HfTaPtZn (P4mm)

This crystal was derived from ScTaPtZn (P4mm; itself made from CuZr by substitution) by replacing Sc by Zr, then replacing Zr by Hf.

How was it computed?
We optimised the atoms and lattice with plane-wave r2SCAN in VASP, keeping the symmetry. For comparison we relaxed it with PBEsol (GPAW), the machine-learned potential PET-MAD-S 1.6 and PBE (VASP).

Computing times, on virtual CPUs of a shared server
Method | k-points | One run
r2SCAN (VASP) | 12×12×7 | not given
r2SCAN (GPAW) | 12×12×7 | 2.3 min on 4 CPUs
PBEsol (GPAW) | 12×12×7 | 1.7 min on 2 CPUs
PBE (VASP) | 12×12×7 | not given
rSCAN (GPAW) | 12×12×7 | 4.3 min on 2 CPUs
PET-MAD-S 1.6 | n/a | under 1 s on 1 CPU
One run is the wall time to compute the 4-atom cell from scratch, at fixed geometry with those k-points, plus any analysis of its bands, orbitals and charges, which differs between methods.

A machine-learned potential finds that this structure, once disturbed, distorts and gains at least 80 meV per atom. The density of states is a broadened average over interpolated bands, and can be 20% or more from the value at the Fermi level itself. The Fermi velocity is from interpolated bands, which at times puts it 10 to 20% too low.

What does the calculation predict?
Property | Method and value
Formation energy (eV/atom) | r2SCAN gives −0.366, PBEsol gives −0.327, PET-MAD-S 1.6 gives −0.350, PBE gives −0.326
Volume per atom (Å³) | r2SCAN gives 17.06, PBEsol gives 16.80, PET-MAD-S 1.6 gives 17.06, PBE gives 17.39
Density of states at E_F (states/eV per atom) | r2SCAN gives 0.81, PBEsol gives 0.89, PBE gives 0.92
Mean Fermi velocity (10⁵ m/s) | r2SCAN gives 4.1, PBEsol gives 3.7, PBE gives 3.6

It has no band gap in r2SCAN.

What is known of its stability?
At 0 K, PET-MAD-S 1.6 finds it unstable against strain.

Where are the atoms?
The crystal is tetragonal (P4mm). Its primitive cell in extended XYZ format, in Å:
4
Lattice="3.4202 0 0 0 3.4202 0 0 0 5.8328" pbc="T T T"
Hf 1.71 1.71 4.36
Zn 0 0 0.054
Ta 1.71 1.71 1.443
Pt 0 0 2.893